Relaxed structures: Sr4AuZn3

In Sr4AuZn3, every Zn atom was replaced by Ag, Cd, In or Hg. Each began in the structure of Sr4AuZn3, and the atoms and the lattice relaxed within its symmetry.

Sr4AuZn3 (Pmm2), relaxed in r2SCAN+rVV10 (our DFT code):
{"group": "Pmm2", "cell": {"a": 4.546, "b": 4.554, "c": 11.681}, "sites": [["Au", "1a", 0, 0, 0.7102], ["Sr", "1a", 0, 0, 0.9989], ["Sr", "1b", 0, 0.5, 0.2916], ["Sr", "1c", 0.5, 0, 0.5084], ["Sr", "1d", 0.5, 0.5, 0.79], ["Zn", "1b", 0, 0.5, 0.5895], ["Zn", "1c", 0.5, 0, 0.2014], ["Zn", "1d", 0.5, 0.5, 0.0909]]}

Sr4AuZn3 (Pmm2), relaxed in HSE12 (our DFT code):
{"group": "Pmm2", "cell": {"a": 4.506, "b": 4.685, "c": 12.179}, "sites": [["Au", "1a", 0, 0, 0.7077], ["Sr", "1a", 0, 0, 0.9981], ["Sr", "1b", 0, 0.5, 0.2926], ["Sr", "1c", 0.5, 0, 0.5103], ["Sr", "1d", 0.5, 0.5, 0.7893], ["Zn", "1b", 0, 0.5, 0.5915], ["Zn", "1c", 0.5, 0, 0.2032], ["Zn", "1d", 0.5, 0.5, 0.0883]]}

Sr4AuZn3 (Pmm2), relaxed in vdW-DF2 (SIESTA):
{"group": "Pmm2", "cell": {"a": 4.55, "b": 4.604, "c": 12.045}, "sites": [["Au", "1a", 0, 0, 0.7215], ["Sr", "1a", 0, 0, 0.0027], ["Sr", "1b", 0, 0.5, 0.291], ["Sr", "1c", 0.5, 0, 0.5058], ["Sr", "1d", 0.5, 0.5, 0.7905], ["Zn", "1b", 0, 0.5, 0.5754], ["Zn", "1c", 0.5, 0, 0.2122], ["Zn", "1d", 0.5, 0.5, 0.082]]}

Sr4AuAg3 (Pmm2), relaxed in PBEsol (our DFT code) (doubtful: it relaxed to a cell whose proportions differ from the given one's by over 8%):
{"group": "Pmm2", "cell": {"a": 4.356, "b": 4.681, "c": 11.669}, "sites": [["Ag", "1b", 0, 0.5, 0.5781], ["Ag", "1c", 0.5, 0, 0.2155], ["Ag", "1d", 0.5, 0.5, 0.0779], ["Au", "1a", 0, 0, 0.7204], ["Sr", "1a", 0, 0, 0.0025], ["Sr", "1b", 0, 0.5, 0.2879], ["Sr", "1c", 0.5, 0, 0.5119], ["Sr", "1d", 0.5, 0.5, 0.7868]]}

Sr4AuAg3 (Pmm2), relaxed in r2SCAN+rVV10 (our DFT code):
{"group": "Pmm2", "cell": {"a": 4.384, "b": 4.715, "c": 11.743}, "sites": [["Ag", "1b", 0, 0.5, 0.5777], ["Ag", "1c", 0.5, 0, 0.2157], ["Ag", "1d", 0.5, 0.5, 0.0773], ["Au", "1a", 0, 0, 0.7214], ["Sr", "1a", 0, 0, 0.0023], ["Sr", "1b", 0, 0.5, 0.2879], ["Sr", "1c", 0.5, 0, 0.5122], ["Sr", "1d", 0.5, 0.5, 0.7866]]}

Sr4AuAg3 (Pmm2), relaxed in HSE06 (our DFT code):
{"group": "Pmm2", "cell": {"a": 4.53, "b": 4.739, "c": 11.992}, "sites": [["Ag", "1b", 0, 0.5, 0.5785], ["Ag", "1c", 0.5, 0, 0.2156], ["Ag", "1d", 0.5, 0.5, 0.0773], ["Au", "1a", 0, 0, 0.721], ["Sr", "1a", 0, 0, 0.0019], ["Sr", "1b", 0, 0.5, 0.2876], ["Sr", "1c", 0.5, 0, 0.5129], ["Sr", "1d", 0.5, 0.5, 0.7862]]}

Sr4AuAg3 (Pmm2), relaxed in HSE12 (our DFT code):
{"group": "Pmm2", "cell": {"a": 4.538, "b": 4.743, "c": 12.006}, "sites": [["Ag", "1b", 0, 0.5, 0.5788], ["Ag", "1c", 0.5, 0, 0.2153], ["Ag", "1d", 0.5, 0.5, 0.0775], ["Au", "1a", 0, 0, 0.7208], ["Sr", "1a", 0, 0, 0.0018], ["Sr", "1b", 0, 0.5, 0.2876], ["Sr", "1c", 0.5, 0, 0.513], ["Sr", "1d", 0.5, 0.5, 0.7862]]}

Sr4AuAg3 (Pmm2), relaxed in vdW-DF2 (SIESTA):
{"group": "Pmm2", "cell": {"a": 4.447, "b": 4.835, "c": 12.126}, "sites": [["Ag", "1b", 0, 0.5, 0.5663], ["Ag", "1c", 0.5, 0, 0.2258], ["Ag", "1d", 0.5, 0.5, 0.0694], ["Au", "1a", 0, 0, 0.7293], ["Sr", "1a", 0, 0, 0.0048], ["Sr", "1b", 0, 0.5, 0.2874], ["Sr", "1c", 0.5, 0, 0.5118], ["Sr", "1d", 0.5, 0.5, 0.7862]]}

Sr4AuCd3 (Pmm2), relaxed in PBEsol (our DFT code) (doubtful: it relaxed to a cell whose proportions differ from the given one's by over 8%):
{"group": "Pmm2", "cell": {"a": 4.448, "b": 4.835, "c": 12.054}, "sites": [["Au", "1a", 0, 0, 0.7162], ["Cd", "1b", 0, 0.5, 0.5829], ["Cd", "1c", 0.5, 0, 0.2155], ["Cd", "1d", 0.5, 0.5, 0.0768], ["Sr", "1a", 0, 0, 0.991], ["Sr", "1b", 0, 0.5, 0.2958], ["Sr", "1c", 0.5, 0, 0.5153], ["Sr", "1d", 0.5, 0.5, 0.7874]]}

Sr4AuCd3 (Pmm2), relaxed in r2SCAN+rVV10 (our DFT code):
{"group": "Pmm2", "cell": {"a": 4.504, "b": 4.859, "c": 12.12}, "sites": [["Au", "1a", 0, 0, 0.7164], ["Cd", "1b", 0, 0.5, 0.5835], ["Cd", "1c", 0.5, 0, 0.2153], ["Cd", "1d", 0.5, 0.5, 0.0765], ["Sr", "1a", 0, 0, 0.9914], ["Sr", "1b", 0, 0.5, 0.2954], ["Sr", "1c", 0.5, 0, 0.5151], ["Sr", "1d", 0.5, 0.5, 0.7873]]}

Sr4AuCd3 (Pmm2), relaxed in HSE06 (our DFT code):
{"group": "Pmm2", "cell": {"a": 4.498, "b": 4.971, "c": 12.456}, "sites": [["Au", "1a", 0, 0, 0.7144], ["Cd", "1b", 0, 0.5, 0.5841], ["Cd", "1c", 0.5, 0, 0.2155], ["Cd", "1d", 0.5, 0.5, 0.0766], ["Sr", "1a", 0, 0, 0.991], ["Sr", "1b", 0, 0.5, 0.2966], ["Sr", "1c", 0.5, 0, 0.515], ["Sr", "1d", 0.5, 0.5, 0.7878]]}

Sr4AuCd3 (Pmm2), relaxed in HSE12 (our DFT code):
{"group": "Pmm2", "cell": {"a": 4.5, "b": 4.977, "c": 12.466}, "sites": [["Au", "1a", 0, 0, 0.7136], ["Cd", "1b", 0, 0.5, 0.5848], ["Cd", "1c", 0.5, 0, 0.2148], ["Cd", "1d", 0.5, 0.5, 0.0771], ["Sr", "1a", 0, 0, 0.9911], ["Sr", "1b", 0, 0.5, 0.2967], ["Sr", "1c", 0.5, 0, 0.5147], ["Sr", "1d", 0.5, 0.5, 0.788]]}

Sr4AuCd3 (Pmm2), relaxed in vdW-DF2 (SIESTA):
{"group": "Pmm2", "cell": {"a": 4.57, "b": 4.87, "c": 12.573}, "sites": [["Au", "1a", 0, 0, 0.7292], ["Cd", "1b", 0, 0.5, 0.5722], ["Cd", "1c", 0.5, 0, 0.2259], ["Cd", "1d", 0.5, 0.5, 0.0669], ["Sr", "1a", 0, 0, 0.9954], ["Sr", "1b", 0, 0.5, 0.2926], ["Sr", "1c", 0.5, 0, 0.5125], ["Sr", "1d", 0.5, 0.5, 0.7864]]}

Sr4AuIn3 (Pmm2), relaxed in PBEsol (our DFT code) (doubtful: it relaxed to a cell whose proportions differ from the given one's by over 8%):
{"group": "Pmm2", "cell": {"a": 4.302, "b": 4.932, "c": 12.288}, "sites": [["Au", "1a", 0, 0, 0.7108], ["In", "1b", 0, 0.5, 0.5848], ["In", "1c", 0.5, 0, 0.2194], ["In", "1d", 0.5, 0.5, 0.0735], ["Sr", "1a", 0, 0, 0.9884], ["Sr", "1b", 0, 0.5, 0.3002], ["Sr", "1c", 0.5, 0, 0.5152], ["Sr", "1d", 0.5, 0.5, 0.7888]]}

Sr4AuIn3 (Pmm2), relaxed in r2SCAN+rVV10 (our DFT code):
{"group": "Pmm2", "cell": {"a": 4.374, "b": 4.947, "c": 12.332}, "sites": [["Au", "1a", 0, 0, 0.7105], ["In", "1b", 0, 0.5, 0.5852], ["In", "1c", 0.5, 0, 0.2198], ["In", "1d", 0.5, 0.5, 0.0731], ["Sr", "1a", 0, 0, 0.9905], ["Sr", "1b", 0, 0.5, 0.2985], ["Sr", "1c", 0.5, 0, 0.515], ["Sr", "1d", 0.5, 0.5, 0.7883]]}

Sr4AuIn3 (Pmm2), relaxed in HSE06 (our DFT code):
{"group": "Pmm2", "cell": {"a": 4.472, "b": 4.957, "c": 12.516}, "sites": [["Au", "1a", 0, 0, 0.7071], ["In", "1b", 0, 0.5, 0.5867], ["In", "1c", 0.5, 0, 0.2178], ["In", "1d", 0.5, 0.5, 0.0755], ["Sr", "1a", 0, 0, 0.994], ["Sr", "1b", 0, 0.5, 0.2973], ["Sr", "1c", 0.5, 0, 0.5124], ["Sr", "1d", 0.5, 0.5, 0.79]]}

Sr4AuIn3 (Pmm2), relaxed in HSE12 (our DFT code):
{"group": "Pmm2", "cell": {"a": 4.45, "b": 4.979, "c": 12.509}, "sites": [["Au", "1a", 0, 0, 0.7051], ["In", "1b", 0, 0.5, 0.5878], ["In", "1c", 0.5, 0, 0.2179], ["In", "1d", 0.5, 0.5, 0.0757], ["Sr", "1a", 0, 0, 0.9945], ["Sr", "1b", 0, 0.5, 0.2977], ["Sr", "1c", 0.5, 0, 0.5126], ["Sr", "1d", 0.5, 0.5, 0.7898]]}

Sr4AuIn3 (Pmm2), relaxed in vdW-DF2 (SIESTA):
{"group": "Pmm2", "cell": {"a": 4.416, "b": 5.228, "c": 12.623}, "sites": [["Au", "1a", 0, 0, 0.7277], ["In", "1b", 0, 0.5, 0.5711], ["In", "1c", 0.5, 0, 0.2284], ["In", "1d", 0.5, 0.5, 0.0639], ["Sr", "1a", 0, 0, 0.993], ["Sr", "1b", 0, 0.5, 0.293], ["Sr", "1c", 0.5, 0, 0.5189], ["Sr", "1d", 0.5, 0.5, 0.7849]]}

Sr4AuHg3 (Pmm2), relaxed in PBEsol (our DFT code) (doubtful: it relaxed to a cell whose proportions differ from the given one's by over 8%):
{"group": "Pmm2", "cell": {"a": 4.337, "b": 4.831, "c": 11.921}, "sites": [["Au", "1a", 0, 0, 0.7231], ["Hg", "1b", 0, 0.5, 0.5736], ["Hg", "1c", 0.5, 0, 0.2264], ["Hg", "1d", 0.5, 0.5, 0.0682], ["Sr", "1a", 0, 0, 0.9991], ["Sr", "1b", 0, 0.5, 0.2906], ["Sr", "1c", 0.5, 0, 0.5141], ["Sr", "1d", 0.5, 0.5, 0.7859]]}

Sr4AuHg3 (Pmm2), relaxed in r2SCAN+rVV10 (our DFT code):
{"group": "Pmm2", "cell": {"a": 4.371, "b": 4.835, "c": 12.006}, "sites": [["Au", "1a", 0, 0, 0.7245], ["Hg", "1b", 0, 0.5, 0.5724], ["Hg", "1c", 0.5, 0, 0.2276], ["Hg", "1d", 0.5, 0.5, 0.0671], ["Sr", "1a", 0, 0, 0.9999], ["Sr", "1b", 0, 0.5, 0.2902], ["Sr", "1c", 0.5, 0, 0.5139], ["Sr", "1d", 0.5, 0.5, 0.7855]]}

Sr4AuHg3 (Pmm2), relaxed in HSE06 (our DFT code):
{"group": "Pmm2", "cell": {"a": 4.415, "b": 4.933, "c": 12.286}, "sites": [["Au", "1a", 0, 0, 0.7218], ["Hg", "1b", 0, 0.5, 0.5749], ["Hg", "1c", 0.5, 0, 0.2267], ["Hg", "1d", 0.5, 0.5, 0.0678], ["Sr", "1a", 0, 0, 0.9989], ["Sr", "1b", 0, 0.5, 0.2911], ["Sr", "1c", 0.5, 0, 0.5137], ["Sr", "1d", 0.5, 0.5, 0.7861]]}

Sr4AuHg3 (Pmm2), relaxed in HSE12 (our DFT code):
{"group": "Pmm2", "cell": {"a": 4.416, "b": 4.935, "c": 12.299}, "sites": [["Au", "1a", 0, 0, 0.7211], ["Hg", "1b", 0, 0.5, 0.5756], ["Hg", "1c", 0.5, 0, 0.226], ["Hg", "1d", 0.5, 0.5, 0.0683], ["Sr", "1a", 0, 0, 0.999], ["Sr", "1b", 0, 0.5, 0.2913], ["Sr", "1c", 0.5, 0, 0.5134], ["Sr", "1d", 0.5, 0.5, 0.7864]]}

Sr4AuHg3 (Pmm2), relaxed in vdW-DF2 (SIESTA):
{"group": "Pmm2", "cell": {"a": 4.533, "b": 4.811, "c": 12.344}, "sites": [["Au", "1a", 0, 0, 0.7389], ["Hg", "1b", 0, 0.5, 0.5566], ["Hg", "1c", 0.5, 0, 0.2445], ["Hg", "1d", 0.5, 0.5, 0.0544], ["Sr", "1a", 0, 0, 0.0038], ["Sr", "1b", 0, 0.5, 0.2855], ["Sr", "1c", 0.5, 0, 0.5138], ["Sr", "1d", 0.5, 0.5, 0.7834]]}

Sr4AuAg3 (Pmm2), held on the lattice of Sr4AuZn3, relaxed in r2SCAN (our DFT code):
{"group": "Pmm2", "cell": {"a": 4.574, "b": 4.58, "c": 11.774}, "sites": [["Ag", "1b", 0, 0.5, 0.7833], ["Ag", "1c", 0.5, 0, 0.4228], ["Ag", "1d", 0.5, 0.5, 0.9232], ["Au", "1a", 0, 0, 0.2777], ["Sr", "1a", 0, 0, 0.9979], ["Sr", "1b", 0, 0.5, 0.4888], ["Sr", "1c", 0.5, 0, 0.7122], ["Sr", "1d", 0.5, 0.5, 0.213]]}

Sr4AuAg3 (Pmm2), held on the lattice of Sr4AuZn3, relaxed in PBEsol (our DFT code):
{"group": "Pmm2", "cell": {"a": 4.502, "b": 4.506, "c": 11.671}, "sites": [["Ag", "1b", 0, 0.5, 0.5769], ["Ag", "1c", 0.5, 0, 0.2173], ["Ag", "1d", 0.5, 0.5, 0.0767], ["Au", "1a", 0, 0, 0.7219], ["Sr", "1a", 0, 0, 0.0023], ["Sr", "1b", 0, 0.5, 0.2879], ["Sr", "1c", 0.5, 0, 0.5107], ["Sr", "1d", 0.5, 0.5, 0.7872]]}

Sr4AuAg3 (Pmm2), held on the lattice of Sr4AuZn3, relaxed in r2SCAN+rVV10 (our DFT code):
{"group": "Pmm2", "cell": {"a": 4.545, "b": 4.554, "c": 11.684}, "sites": [["Ag", "1b", 0, 0.5, 0.577], ["Ag", "1c", 0.5, 0, 0.217], ["Ag", "1d", 0.5, 0.5, 0.0766], ["Au", "1a", 0, 0, 0.7223], ["Sr", "1a", 0, 0, 0.002], ["Sr", "1b", 0, 0.5, 0.288], ["Sr", "1c", 0.5, 0, 0.5109], ["Sr", "1d", 0.5, 0.5, 0.7872]]}

Sr4AuAg3 (Pmm2), held on the lattice of Sr4AuZn3, relaxed in HSE06 (our DFT code):
{"group": "Pmm2", "cell": {"a": 4.514, "b": 4.671, "c": 12.154}, "sites": [["Ag", "1b", 0, 0.5, 0.5784], ["Ag", "1c", 0.5, 0, 0.2156], ["Ag", "1d", 0.5, 0.5, 0.0771], ["Au", "1a", 0, 0, 0.7214], ["Sr", "1a", 0, 0, 0.0017], ["Sr", "1b", 0, 0.5, 0.2877], ["Sr", "1c", 0.5, 0, 0.5128], ["Sr", "1d", 0.5, 0.5, 0.7861]]}

Sr4AuAg3 (Pmm2), held on the lattice of Sr4AuZn3, relaxed in HSE12 (our DFT code):
{"group": "Pmm2", "cell": {"a": 4.508, "b": 4.684, "c": 12.178}, "sites": [["Ag", "1b", 0, 0.5, 0.5789], ["Ag", "1c", 0.5, 0, 0.2153], ["Ag", "1d", 0.5, 0.5, 0.0774], ["Au", "1a", 0, 0, 0.7211], ["Sr", "1a", 0, 0, 0.0017], ["Sr", "1b", 0, 0.5, 0.2877], ["Sr", "1c", 0.5, 0, 0.513], ["Sr", "1d", 0.5, 0.5, 0.7861]]}

Sr4AuAg3 (Pmm2), held on the lattice of Sr4AuZn3, relaxed in vdW-DF2 (SIESTA):
{"group": "Pmm2", "cell": {"a": 4.549, "b": 4.604, "c": 12.046}, "sites": [["Ag", "1b", 0, 0.5, 0.5659], ["Ag", "1c", 0.5, 0, 0.2263], ["Ag", "1d", 0.5, 0.5, 0.0693], ["Au", "1a", 0, 0, 0.7299], ["Sr", "1a", 0, 0, 0.0041], ["Sr", "1b", 0, 0.5, 0.2883], ["Sr", "1c", 0.5, 0, 0.5095], ["Sr", "1d", 0.5, 0.5, 0.7876]]}
